Relaxed structures: Hf4MnRh3

Films of Hf4MnRh3 with (110) faces were cut to different thicknesses. Each has the bulk's composition, and bare surfaces. The in-plane lattice was held at the bulk's, and all atoms relaxed.

Hf4MnRh3 (P4/mmm), relaxed in PBEsol:
{"group": "P4/mmm", "cell": {"a": 3.199, "c": 12.842}, "sites": [["Hf", "2g", 0, 0, 0.1172], ["Hf", "2g", 0, 0, 0.3729], ["Mn", "1c", 0.5, 0.5, 0], ["Rh", "1d", 0.5, 0.5, 0.5], ["Rh", "2h", 0.5, 0.5, 0.2484]]}

The (110) surface of Hf4MnRh3 (P4/mmm), 4.5 Å film, spin-polarized, relaxed in PBEsol:
16
Lattice="12.8401 0 0 0 4.5237 0 0 0 15.272" pbc="T T F"
Hf 1.645 2.262 6.458
Hf 4.827 2.262 6.455
Hf 8.013 2.262 6.455
Hf 11.195 2.262 6.458
Rh 3.251 0 6.71
Rh 6.42 0 6.706
Rh 9.589 0 6.71
Mn 0 0 6.925
Mn 0 2.262 8.347
Rh 3.251 2.262 8.562
Rh 6.42 2.262 8.566
Rh 9.589 2.262 8.562
Hf 1.645 0 8.814
Hf 4.827 0 8.817
Hf 8.013 0 8.817
Hf 11.195 0 8.814

The (110) surface of Hf4MnRh3 (P4/mmm), 4.5 Å film, spin-polarized, relaxed in r2SCAN (doubtful):
16
Lattice="12.6762 0 0 0 4.6018 0 0 0 15.272" pbc="T T F"
Hf 1.673 2.301 6.44
Hf 4.775 2.301 6.445
Hf 7.901 2.301 6.445
Hf 11.003 2.301 6.44
Rh 3.216 0 6.693
Rh 6.338 0 6.692
Rh 9.46 0 6.693
Mn 0 0 6.816
Mn 0 2.301 8.457
Rh 3.216 2.301 8.579
Rh 6.338 2.301 8.58
Rh 9.46 2.301 8.579
Hf 1.673 0 8.832
Hf 4.775 0 8.827
Hf 7.901 0 8.827
Hf 11.003 0 8.832

The (110) surface of Hf4MnRh3 (P4/mmm), 6.8 Å film, spin-polarized, relaxed in PBEsol:
24
Lattice="12.8401 0 0 0 4.5237 0 0 0 17.544" pbc="T T F"
Hf 4.808 2.262 6.415
Hf 8.032 2.262 6.415
Hf 1.552 2.262 6.52
Hf 11.289 2.262 6.52
Mn 0 0 6.673
Rh 3.216 0 6.68
Rh 6.42 0 6.663
Rh 9.624 0 6.68
Hf 1.567 0 8.772
Hf 4.817 0 8.772
Hf 8.023 0 8.772
Hf 11.273 0 8.772
Mn 0 2.262 8.772
Rh 3.283 2.262 8.772
Rh 6.42 2.262 8.772
Rh 9.557 2.262 8.772
Mn 0 0 10.871
Rh 3.216 0 10.864
Rh 6.42 0 10.881
Rh 9.624 0 10.864
Hf 1.552 2.262 11.024
Hf 11.289 2.262 11.024
Hf 4.808 2.262 11.129
Hf 8.032 2.262 11.129

The (110) surface of Hf4MnRh3 (P4/mmm), 6.8 Å film, spin-polarized, relaxed in r2SCAN (doubtful):
24
Lattice="12.6762 0 0 0 4.6018 0 0 0 17.544" pbc="T T F"
Hf 1.666 2.301 6.444
Hf 4.777 2.301 6.378
Hf 7.899 2.301 6.378
Hf 11.01 2.301 6.444
Rh 3.202 0 6.636
Rh 6.338 0 6.633
Rh 9.475 0 6.636
Mn 0 0 6.678
Hf 1.667 0 8.772
Hf 4.783 0 8.772
Hf 7.893 0 8.772
Hf 11.009 0 8.772
Mn 0 2.301 8.772
Rh 3.28 2.301 8.772
Rh 6.338 2.301 8.772
Rh 9.396 2.301 8.772
Mn 0 0 10.866
Rh 3.202 0 10.908
Rh 6.338 0 10.911
Rh 9.475 0 10.908
Hf 1.666 2.301 11.1
Hf 11.01 2.301 11.1
Hf 4.777 2.301 11.166
Hf 7.899 2.301 11.166

The (110) surface of Hf4MnRh3 (P4/mmm), 9.1 Å film, relaxed in PBEsol:
32
Lattice="12.8401 0 0 0 4.5237 0 0 0 19.816" pbc="T T F"
Hf 4.795 2.262 6.407
Hf 8.045 2.262 6.407
Hf 1.519 2.262 6.561
Hf 11.321 2.262 6.561
Rh 3.242 0 6.681
Rh 6.42 0 6.663
Rh 9.598 0 6.681
Mn 0 0 6.806
Hf 4.796 0 8.742
Hf 8.044 0 8.742
Rh 3.278 2.262 8.748
Rh 6.42 2.262 8.735
Rh 9.562 2.262 8.748
Hf 1.523 0 8.784
Hf 11.317 0 8.784
Mn 0 2.262 8.76
Hf 1.523 2.262 11.032
Hf 11.317 2.262 11.032
Mn 0 0 11.056
Rh 3.278 0 11.068
Rh 6.42 0 11.081
Rh 9.562 0 11.068
Hf 4.796 2.262 11.074
Hf 8.044 2.262 11.074
Mn 0 2.262 13.01
Rh 3.242 2.262 13.135
Rh 9.598 2.262 13.135
Rh 6.42 2.262 13.153
Hf 1.519 0 13.255
Hf 11.321 0 13.255
Hf 4.795 0 13.409
Hf 8.045 0 13.409

The (110) surface of Hf4MnRh3 (P4/mmm), 9.1 Å film, relaxed in r2SCAN:
32
Lattice="12.6762 0 0 0 4.6018 0 0 0 19.816" pbc="T T F"
Hf 4.729 2.301 6.385
Hf 7.947 2.301 6.385
Hf 1.51 2.301 6.526
Hf 11.166 2.301 6.526
Rh 3.197 0 6.647
Rh 6.338 0 6.635
Rh 9.479 0 6.647
Mn 0 0 6.758
Hf 4.731 0 8.73
Hf 7.945 0 8.73
Rh 3.243 2.301 8.734
Rh 6.338 2.301 8.723
Rh 9.433 2.301 8.734
Hf 1.508 0 8.771
Hf 11.169 0 8.771
Mn 0 2.301 8.752
Hf 1.508 2.301 11.045
Hf 11.169 2.301 11.045
Mn 0 0 11.064
Rh 3.243 0 11.082
Rh 6.338 0 11.093
Rh 9.433 0 11.082
Hf 4.731 2.301 11.086
Hf 7.945 2.301 11.086
Mn 0 2.301 13.058
Rh 3.197 2.301 13.169
Rh 6.338 2.301 13.181
Rh 9.479 2.301 13.169
Hf 1.51 0 13.29
Hf 11.166 0 13.29
Hf 4.729 0 13.431
Hf 7.947 0 13.431

The (110) surface of Hf4MnRh3 (P4/mmm), 11.4 Å film, relaxed in PBEsol:
40
Lattice="12.8401 0 0 0 4.5237 0 0 0 22.0881" pbc="T T F"
Hf 4.79 2.262 6.396
Hf 8.05 2.262 6.396
Hf 1.516 2.262 6.566
Hf 11.324 2.262 6.566
Rh 3.238 0 6.681
Rh 6.42 0 6.652
Rh 9.602 0 6.681
Mn 0 0 6.814
Hf 4.793 0 8.728
Hf 8.047 0 8.728
Rh 6.42 2.262 8.733
Hf 1.52 0 8.797
Hf 11.32 0 8.797
Mn 0 2.262 8.806
Rh 3.271 2.262 8.768
Rh 9.57 2.262 8.768
Mn 0 0 11.044
Rh 3.254 0 11.044
Rh 6.42 0 11.044
Rh 9.586 0 11.044
Hf 1.507 2.262 11.044
Hf 4.793 2.262 11.044
Hf 8.047 2.262 11.044
Hf 11.333 2.262 11.044
Hf 1.52 0 13.291
Hf 11.32 0 13.291
Mn 0 2.262 13.282
Rh 3.271 2.262 13.321
Rh 9.57 2.262 13.321
Hf 4.793 0 13.36
Hf 8.047 0 13.36
Rh 6.42 2.262 13.356
Mn 0 0 15.274
Rh 3.238 0 15.408
Rh 6.42 0 15.436
Rh 9.602 0 15.408
Hf 1.516 2.262 15.522
Hf 11.324 2.262 15.522
Hf 4.79 2.262 15.692
Hf 8.05 2.262 15.692

The (110) surface of Hf4MnRh3 (P4/mmm), 11.4 Å film, relaxed in r2SCAN:
40
Lattice="12.6762 0 0 0 4.6018 0 0 0 22.0881" pbc="T T F"
Hf 4.727 2.301 6.357
Hf 7.949 2.301 6.357
Hf 1.508 2.301 6.515
Hf 11.168 2.301 6.515
Rh 3.194 0 6.631
Rh 6.338 0 6.61
Rh 9.482 0 6.631
Mn 0 0 6.748
Hf 4.73 0 8.7
Hf 7.946 0 8.7
Rh 3.239 2.301 8.743
Rh 6.338 2.301 8.712
Rh 9.437 2.301 8.743
Hf 1.506 0 8.765
Hf 11.17 0 8.765
Mn 0 2.301 8.781
Mn 0 0 11.044
Rh 3.221 0 11.044
Rh 6.338 0 11.044
Rh 9.455 0 11.044
Hf 1.497 2.301 11.044
Hf 4.729 2.301 11.044
Hf 7.947 2.301 11.044
Hf 11.179 2.301 11.044
Hf 1.506 0 13.323
Hf 11.17 0 13.323
Mn 0 2.301 13.307
Rh 3.239 2.301 13.345
Rh 9.437 2.301 13.345
Hf 4.73 0 13.388
Hf 7.946 0 13.388
Rh 6.338 2.301 13.376
Mn 0 0 15.34
Rh 3.194 0 15.457
Rh 6.338 0 15.478
Rh 9.482 0 15.457
Hf 1.508 2.301 15.573
Hf 11.168 2.301 15.573
Hf 4.727 2.301 15.731
Hf 7.949 2.301 15.731
